Magnetic moments of Gd4Sc5Ag5Ge8 (Immm)

The starting structure is that of Sc9Ni5Ge8 (Immm), with the Sc on one of its sites replaced by Gd, and Ni replaced by Ag.

VASP relaxed the atoms and the lattice in PBE+U, with PBE PAW potentials (Sc_sv, Ge_d, Ag, Gd), a 520 eV cutoff, Gaussian smearing of 0.1 eV, U = 6 eV on Gd f and 6×6×6 k-points along the computed cell's own vectors. The spins are collinear and spin–orbit coupling is left out, so no moment has an orbital part. An atom's moment is the part within a sphere round it, so the atoms' moments needn't add up to the cell's. In a test, a search of spin orders like the one below ended with antiparallel spins for three in four known antiferromagnets, and with parallel ones for seven in eight ferromagnets.

Computing times, on virtual CPUs of a shared Intel Xeon server
Method | k-points | Work | Runs | Total CPU time
PBE+U (VASP) | 6×6×6 | 1 cell of 22 atoms, relaxed | 4 | 65 h
A total includes any relaxation, mostly from another method's geometry, and further runs for band edges, spin states, other properties or references, whose cells and meshes can differ.

The PBE+U formation energy is against the pure elements, each relaxed by the same method, and has no fitted corrections. In a test on known compounds, such values lay typically 0.05 eV per atom from measured enthalpies, and over 0.18 in one case of ten. It doesn't show whether the crystal is stable against other compounds.

The crystal is orthorhombic (Immm). Its 22-atom cell in POSCAR format:
Gd4Sc5Ag5Ge8
1.0
-4.1771 0 0
0 10.0469 0
2.0885 -5.0235 -10.9877
Sc Ge Ag Gd
5 8 5 4
Direct
0.2693 0.2693 0.5386
0.8926 0.8926 0.7852
0.1074 0.1074 0.2148
0.7307 0.7307 0.4614
0 0.5 0
0.6838 0.0627 0.3676
0 0.1897 0
0.1335 0.6335 0.2669
0.3162 0.6951 0.6324
0 0.8103 0
0.3162 0.9373 0.6324
0.8665 0.3665 0.7331
0.6838 0.3049 0.3676
0.2017 0.4802 0.4034
0.7983 0.5198 0.5966
0.2017 0.9232 0.4034
0.5 0 0
0.7983 0.0768 0.5966
0.5838 0.3885 0.1675
0.5838 0.779 0.1675
0.4162 0.6115 0.8325
0.4162 0.221 0.8325

Spin moments in μB, in the same order of atoms:
PBE+U: 0.06 0.17 0.17 0.06 0.25 −0.01 −0.05 −0.03 −0.01 −0.05 −0.01 −0.03 −0.01 0.00 0.00 0.00 0.02 0.00 6.98 6.98 6.98 6.98

Property | Method and value
Net spin moment of the 22-atom cell | PBE+U gives 30.59 μB
Formation energy | PBE+U gives −0.567 eV/atom
Volume | PBE+U gives 20.96 Å³ per atom

In PBE+U the state given has parallel spins, and no gap or one of under 0.1 eV. Its spins started with sizes of 7 μB on Gd. The crystal was first relaxed from a start with parallel spins, and two other patterns of signs were then tried at that geometry. The first state is the one given. The nearest other had antiparallel spins that cancel, and lay 26 meV per atom of Gd above it. An order that wasn't tried may lie lower. The relaxation kept the symmetry of the atoms and their starting spins. Any distortions of under 0.02 Å were then averaged out.